Crystal record: TiFe3Al2 (P4/mmm)

The starting structure is a calculated one from the Alexandria database (agm005772427).

We optimised the atoms and lattice with plane-wave PBEsol in VASP, keeping the symmetry. For comparison we relaxed it with the machine-learned potential PET-OMat-S and MS2 (GPAW).

Computing times, on virtual CPUs of a shared Intel Xeon server
Method | k-points | One run
PBEsol (VASP) | 13×13×5 | not given
MN15-L (VASP) | 13×13×5 | not given
MS2 (GPAW) | 13×13×5 | 2.5 min on 8 CPUs
PET-OMat-S | n/a | under 1 s on 1 CPU
PBEsol+DMFT (w2dynamics) | 18×18×6 | not given
One run is the wall time to compute the 6-atom cell from scratch, at fixed geometry with those k-points, plus any analysis of its bands, orbitals and charges, which differs between methods. DMFT's k-points and times are for primitive cells, which can have fewer atoms, and one run covers its bands and all the iterations of its loop.

The anisotropy is the energy with the spins across an axis, as a mean over such directions, less that with them along it. Here that axis is the crystal's main axis of symmetry. It is the spin-orbit part alone, with no dipolar or shape energy, for a perfectly ordered crystal at 0 K, from the magnetic force theorem on a finer k-mesh than the one listed (in the first method, 22×22×8). In tests on 17 metals, PBEsol gave the measured sign for 16, but came within a factor of two for only 10. Bulk TiFe3Al2 was computed with parallel spins. At its relaxed geometry under PBEsol, the lower of two antiparallel starts ends within 15 meV per magnetic atom, so the true order is left open.

The crystal is tetragonal (P4/mmm). Its primitive cell in POSCAR format:
TiFe3Al2
1.0
-2.8812 0 0
0 -2.8812 0
0 0 8.5477
Al Ti Fe
2 1 3
Direct
0 0 0.3326
0 0 0.6674
0 0 0
0.5 0.5 0.5
0.5 0.5 0.168
0.5 0.5 0.832

Property | Method and value
Formation energy (eV/atom) | PBEsol gives −0.420, PET-OMat-S gives −0.370, MS2 gives −0.370
Spin moment per atom (μB) | PBEsol gives 0.22, MS2 gives 0.26
Volume per atom (Å³) | PBEsol gives 11.83, PET-OMat-S gives 12.29, MS2 gives 12.18
Magnetocrystalline anisotropy (positive for an easy axis), in meV/atom | PBEsol gives 0.010

It has no band gap in PBEsol, and the states at the Fermi level are mainly Fe d. The force field EAM disagrees on the volume per atom, giving 13.75 Å³. LDA in the program GPAW has no result, as it didn't converge within the allowed steps. Dynamical mean-field theory (PBEsol+DMFT in w2dynamics; U = 6.6 eV and J = 0.82 eV on Fe d; U = 3.7 eV and J = 0.57 eV on Ti d) describes the paramagnet at 600 K. Such results depend on U and J. The paramagnet is a Fermi liquid. It has a mass enhancement of 1.7 and unscreened d moments of up to 0.8 μB.

At 0 K, PBEsol finds no imaginary vibration at the zone centre.